Relaxed structures: La2IrAu3Ga4

In La2IrAu3Ga4, one Au atom in 9 (5-fold site) was replaced by Cu, Ag or Pt. All runs used one cell of 30 atoms, in which the atoms and the lattice relaxed.

La2IrAu3Ga4 (C222), relaxed in PBEsol:
{"group": "C222", "cell": {"a": 6.139, "b": 6.141, "c": 10.502}, "sites": [["Au", "2b", 0, 0.5, 0], ["Au", "4k", 0.25, 0.25, 0.6346], ["Ga", "2c", 0, 0.5, 0.5], ["Ga", "2d", 0, 0, 0.5], ["Ga", "4k", 0.25, 0.25, 0.8745], ["Ir", "2a", 0, 0, 0], ["La", "4k", 0.25, 0.25, 0.2473]]}

Cu substituting for Au (5-fold site) in La2IrAu3Ga4 (C222), 1 in 9, relaxed in PBEsol:
30
Lattice="4.3351 4.3313 0 -4.3028 8.6305 0 0 0 10.4601" pbc="T T T"
Ga 2.173 4.326 1.32
Ga -2.126 8.634 1.317
Ga 2.169 8.649 1.317
La 0.005 2.16 2.534
La 0.026 6.463 2.618
La 0.017 10.819 2.618
Au -2.131 4.291 3.83
Au -2.161 8.66 3.83
Au 2.173 4.326 3.858
Ga -2.146 6.476 5.211
Ga 0.022 8.641 5.215
Ga 0.003 0.138 5.309
Ga 2.034 2.164 5.314
Ga 0.008 4.183 5.309
Ga 2.311 6.488 5.314
Au 0.043 6.449 6.578
Au 0 10.833 6.578
Cu 0.005 2.16 6.692
La -2.139 8.639 7.842
La 2.182 8.643 7.842
La 2.173 4.326 7.858
Ga 0.005 2.16 9.073
Ga 0.015 6.478 9.112
Ga 0.028 10.805 9.112
Au 2.163 2.166 10.44
Au -2.146 6.476 10.448
Au 2.183 6.486 10.44
Ir 0.022 8.641 10.438
Ir 0.005 4.317 10.458
Ir -4.297 8.634 10.458

Cu substituting for Au (5-fold site) in La2IrAu3Ga4 (C222), 1 in 9, relaxed in r2SCAN:
30
Lattice="4.3672 4.3643 0 -4.3582 8.7196 0 0 0 10.5181" pbc="T T T"
Ga 2.185 4.363 1.305
Ga -2.16 8.718 1.305
Ga 2.172 8.727 1.305
La 0.002 2.181 2.552
La 0.016 6.522 2.642
La -0.004 10.923 2.642
Au -2.161 4.337 3.85
Au -2.194 8.744 3.85
Au 2.185 4.363 3.878
Ga -2.178 6.54 5.24
Ga 0.006 8.723 5.244
Ga 0.005 0.146 5.337
Ga 2.042 2.179 5.341
Ga -0.002 4.215 5.337
Ga 2.328 6.547 5.341
Au 0.032 6.509 6.611
Au -0.02 10.937 6.611
Cu 0.002 2.181 6.731
La 2.185 4.363 7.897
La -2.174 8.724 7.88
La 2.186 8.721 7.88
Ga 0.002 2.181 9.145
Ga 0.004 6.539 9.183
Ga 0.008 10.906 9.183
Au 2.178 2.181 10.499
Ir -0.004 4.36 10.517
Au -2.178 6.54 10.507
Au 2.192 6.545 10.499
Ir -4.351 8.721 10.517
Ir 0.006 8.723 10.494

Ag substituting for Au (5-fold site) in La2IrAu3Ga4 (C222), 1 in 9, relaxed in PBEsol:
30
Lattice="4.3391 4.3404 0 -4.3371 8.6788 0 0 0 10.5228" pbc="T T T"
Au 2.163 2.168 0.002
Au -2.168 6.509 0.003
Au 2.177 6.512 0.002
Ir 0.001 8.679 0
Ga -2.164 4.339 1.321
Ga 2.17 4.34 1.32
Ga -2.172 8.68 1.321
La 0 2.17 2.607
La -0.002 6.514 2.593
La 0.004 10.845 2.593
Au 2.17 4.34 3.839
Au -2.165 8.677 3.839
Au 2.168 8.682 3.839
Ga -0.001 4.344 5.261
Ga -2.168 6.509 5.26
Ga 2.165 6.511 5.26
Ga -4.336 8.675 5.261
Ga 0.001 8.679 5.262
Ga -2.163 10.848 5.26
Ag 0 2.17 6.665
Au 0.004 6.507 6.686
Au -0.002 10.852 6.686
La 2.17 4.34 7.934
La -2.157 8.669 7.929
La 2.159 8.69 7.929
Ga 0 2.17 9.189
Ga 0.004 6.505 9.208
Ga -0.001 10.854 9.208
Ir -0.002 0.006 10.52
Ir 0.002 4.334 10.52

Ag substituting for Au (5-fold site) in La2IrAu3Ga4 (C222), 1 in 9, relaxed in r2SCAN:
30
Lattice="4.37 4.37 0 -4.4007 8.7708 0 0 0 10.5801" pbc="T T T"
Au 2.179 2.185 0.001
Ir -0.007 4.375 0
Ir 4.366 4.376 0
Au -2.205 6.576 0.002
Au 2.181 6.565 0.001
Ir -0.02 8.761 0.003
Ga -2.194 4.383 1.308
Ga 2.18 4.375 1.311
Ga -2.217 8.768 1.308
La -0.005 2.19 2.631
La -0.019 6.576 2.61
La -0.022 10.945 2.61
Au 2.18 4.375 3.863
Au -2.207 8.762 3.859
Au 2.166 8.759 3.859
Ga -0.014 4.393 5.286
Ga -2.205 6.576 5.287
Ga 2.162 6.569 5.287
Ga -0.02 8.761 5.289
Ga -2.203 10.953 5.287
Ga -0.027 13.128 5.286
Ag -0.005 2.19 6.696
Au -0.015 6.57 6.725
Au -0.026 10.951 6.725
La 2.18 4.375 7.968
La -2.199 8.755 7.967
La 2.158 8.766 7.967
Ga -0.005 2.19 9.264
Ga -0.012 6.566 9.28
Ga -0.029 10.955 9.28

Pt substituting for Au (5-fold site) in La2IrAu3Ga4 (C222), 1 in 9, relaxed in PBEsol:
30
Lattice="4.3449 4.3473 0 -4.3025 8.6522 0 0 0 10.4891" pbc="T T T"
Au -2.144 6.493 0.001
Ir 0.028 8.666 0.009
Ga -2.144 4.321 1.313
Ga 2.18 4.34 1.33
Ga -2.144 8.664 1.313
La 0.007 2.167 2.635
La 0.031 6.493 2.609
La 0.026 10.84 2.609
Au -2.15 4.327 3.831
Au 2.18 4.34 3.847
Au -2.138 8.659 3.831
Ga -2.144 6.493 5.244
Ga 0.028 8.666 5.243
Ga 0.002 0.026 5.27
Ga 2.145 2.171 5.271
Ga 0.013 4.307 5.27
Ga 2.214 6.51 5.271
Pt 0.007 2.167 6.616
Au 0.015 6.507 6.661
Au 0.041 10.825 6.661
La -2.126 4.308 7.88
La 2.18 4.34 7.854
La -2.163 8.677 7.88
Ga 0.007 2.167 9.082
Ga 0.033 6.497 9.185
Ga 0.023 10.835 9.185
Ir -0.007 0.019 10.476
Au 2.139 2.184 10.486
Ir 0.021 4.314 10.476
Au 2.22 6.496 10.486

Pt substituting for Au (5-fold site) in La2IrAu3Ga4 (C222), 1 in 9, relaxed in r2SCAN:
30
Lattice="4.3747 4.3786 0 -4.3609 8.7433 0 0 0 10.5425" pbc="T T T"
Au -2.178 6.559 0.004
Ir 0.009 8.748 0.003
Ga -2.175 4.365 1.299
Ga 2.19 4.376 1.319
Ga -2.181 8.752 1.299
La 0.018 6.551 2.629
La 0 10.945 2.629
La 0.002 2.187 2.653
Au -2.181 4.373 3.851
Au 2.19 4.376 3.87
Au -2.175 8.744 3.851
Ga 0.003 0.033 5.299
Ga 2.155 2.185 5.3
Ga 0.001 4.341 5.299
Ga -2.178 6.559 5.27
Ga 2.225 6.567 5.3
Ga 0.009 8.748 5.271
Pt 0.002 2.187 6.646
Au 0.002 6.567 6.692
Au 0.017 10.929 6.692
La -2.158 4.355 7.918
La 2.19 4.376 7.889
La -2.198 8.763 7.918
Ga 0.002 2.187 9.136
Ga 0.021 6.555 9.252
Ga -0.002 10.941 9.252
Ir -0.007 0.021 10.529
Au 2.148 2.202 10.54
Ir 0.012 4.353 10.529
Au 2.231 6.551 10.54
